Relaxed structures from a DFT study of interstitial Mg in AlSb (F-43m)

They can include metastable forms and reference structures, such as a clean host or a free molecule. Learned potentials proposed many of the starting structures, and made any amorphous part.

A periodic cell (Al27MgSb27), relaxed in HSE06:
55
Lattice="9.2372 0 -9.2372 0 9.2372 -9.2372 9.2372 9.2372 0" pbc="T T T"
Al 9.26 9.25 -18.441
Al 15.437 15.412 -18.438
Sb 10.796 10.8 -16.882
Sb 13.865 13.911 -16.91
Sb 16.977 16.948 -16.883
Al 6.194 9.255 -15.355
Al 9.312 6.219 -15.329
Al 12.305 9.208 -15.303
Al 9.254 12.343 -15.346
Al 12.346 15.425 -15.349
Mg 15.606 12.534 -15.147
Sb 10.795 7.727 -13.755
Sb 7.732 10.793 -13.817
Sb 13.837 10.784 -13.778
Sb 10.813 13.875 -13.82
Sb 13.904 16.953 -13.808
Sb 17.131 14.06 -13.634
Al 12.373 6.198 -12.261
Al 3.115 9.254 -12.286
Al 9.284 9.291 -12.25
Al 15.429 9.259 -12.283
Al 6.204 12.345 -12.295
Al 12.334 12.345 -12.257
Al 9.282 15.414 -12.278
Al 9.319 3.128 -12.235
Al 6.214 6.238 -12.218
Sb 4.668 10.804 -10.753
Sb 16.98 10.816 -10.752
Sb 10.819 4.697 -10.717
Sb 7.781 7.745 -10.726
Sb 13.914 7.73 -10.722
Sb 10.825 10.82 -10.705
Sb 7.736 13.882 -10.746
Sb 13.906 13.883 -10.743
Sb 10.817 16.96 -10.736
Al 6.199 3.102 -9.199
Al 12.316 3.139 -9.235
Al 3.109 6.161 -9.205
Al 9.285 6.21 -9.17
Al 6.23 9.233 -9.213
Al 12.364 9.266 -9.185
Al 9.275 12.351 -9.2
Sb 7.738 4.649 -7.663
Sb 4.645 7.704 -7.657
Sb 7.759 10.799 -7.683
Sb 10.826 7.743 -7.634
Sb 13.898 10.812 -7.647
Sb 10.807 13.888 -7.644
Al 4.767 10.922 -7.513
Al 3.112 3.107 -6.112
Al 6.201 6.174 -6.115
Al 9.263 9.264 -6.118
Sb 4.652 4.653 -4.576
Sb 7.737 7.717 -4.575
Sb 10.803 10.812 -4.569

A periodic cell (Al27MgSb27), relaxed in DD-RSH-CAM:
55
Lattice="9.2372 0 -9.2372 0 9.2372 -9.2372 9.2372 9.2372 0" pbc="T T T"
Al 9.261 9.249 -18.441
Al 15.437 15.412 -18.438
Sb 10.798 10.801 -16.882
Sb 13.866 13.909 -16.909
Sb 16.977 16.948 -16.883
Al 6.194 9.254 -15.355
Al 9.312 6.219 -15.33
Al 12.304 9.207 -15.302
Al 9.254 12.343 -15.346
Al 12.346 15.424 -15.349
Mg 15.603 12.533 -15.148
Sb 10.794 7.727 -13.753
Sb 7.732 10.793 -13.817
Sb 13.837 10.784 -13.78
Sb 10.813 13.875 -13.82
Sb 13.904 16.953 -13.808
Sb 17.13 14.059 -13.636
Al 12.375 6.197 -12.261
Al 3.115 9.254 -12.285
Al 15.43 9.259 -12.284
Al 6.204 12.344 -12.295
Al 12.334 12.345 -12.257
Al 9.283 15.413 -12.279
Al 9.319 3.127 -12.235
Al 6.214 6.238 -12.218
Al 9.284 9.292 -12.25
Sb 16.981 10.816 -10.751
Sb 10.818 4.698 -10.718
Sb 7.782 7.745 -10.727
Sb 13.914 7.731 -10.721
Sb 4.669 10.804 -10.75
Sb 10.825 10.82 -10.705
Sb 7.736 13.882 -10.746
Sb 13.905 13.884 -10.743
Sb 10.817 16.96 -10.736
Al 6.198 3.102 -9.2
Al 12.315 3.141 -9.236
Al 3.109 6.161 -9.205
Al 9.285 6.21 -9.169
Al 6.232 9.233 -9.214
Al 12.364 9.266 -9.185
Al 9.275 12.351 -9.2
Sb 7.738 4.649 -7.663
Sb 4.646 7.707 -7.657
Sb 7.756 10.802 -7.681
Sb 10.827 7.743 -7.633
Sb 13.898 10.812 -7.647
Sb 10.807 13.889 -7.645
Al 4.764 10.92 -7.515
Al 3.111 3.106 -6.112
Al 6.2 6.174 -6.116
Al 9.262 9.264 -6.118
Sb 4.652 4.653 -4.576
Sb 7.737 7.717 -4.575
Sb 10.803 10.812 -4.569

A periodic cell (Al27MgSb27), relaxed in r2SCAN+rVV10:
55
Lattice="9.2372 0 -9.2372 0 9.2372 -9.2372 9.2372 9.2372 0" pbc="T T T"
Al 9.264 9.242 -18.439
Al 15.433 15.416 -18.447
Sb 10.788 10.802 -16.88
Sb 13.873 13.913 -16.906
Sb 16.975 16.941 -16.888
Al 6.196 9.249 -15.356
Al 9.32 6.231 -15.327
Al 12.311 9.213 -15.313
Al 9.249 12.346 -15.349
Al 12.345 15.424 -15.348
Mg 15.602 12.533 -15.144
Sb 7.732 10.793 -13.821
Sb 13.836 10.78 -13.774
Sb 10.813 13.872 -13.821
Sb 13.904 16.947 -13.806
Sb 10.804 7.738 -13.746
Sb 17.135 14.064 -13.636
Al 12.379 6.197 -12.259
Al 3.114 9.253 -12.287
Al 15.434 9.259 -12.282
Al 6.208 12.345 -12.299
Al 12.334 12.347 -12.256
Al 9.278 15.412 -12.286
Al 9.319 3.128 -12.228
Al 6.217 6.241 -12.21
Al 9.277 9.291 -12.247
Sb 4.668 10.809 -10.761
Sb 10.829 4.691 -10.714
Sb 13.91 7.741 -10.724
Sb 7.776 7.751 -10.712
Sb 10.828 10.815 -10.713
Sb 16.983 10.809 -10.744
Sb 7.737 13.88 -10.745
Sb 13.897 13.891 -10.741
Sb 10.815 16.953 -10.742
Al 6.195 3.106 -9.207
Al 12.325 3.13 -9.225
Al 3.102 6.163 -9.2
Al 9.288 6.207 -9.173
Al 6.217 9.248 -9.204
Al 12.361 9.27 -9.182
Al 9.276 12.343 -9.205
Sb 7.736 4.647 -7.67
Sb 4.65 7.698 -7.656
Sb 7.758 10.805 -7.673
Sb 13.906 10.809 -7.652
Sb 10.825 7.742 -7.634
Sb 10.797 13.886 -7.647
Al 4.766 10.924 -7.509
Al 3.111 3.104 -6.123
Al 6.199 6.165 -6.118
Al 9.266 9.267 -6.115
Sb 4.649 4.644 -4.578
Sb 7.732 7.718 -4.582
Sb 10.806 10.818 -4.568
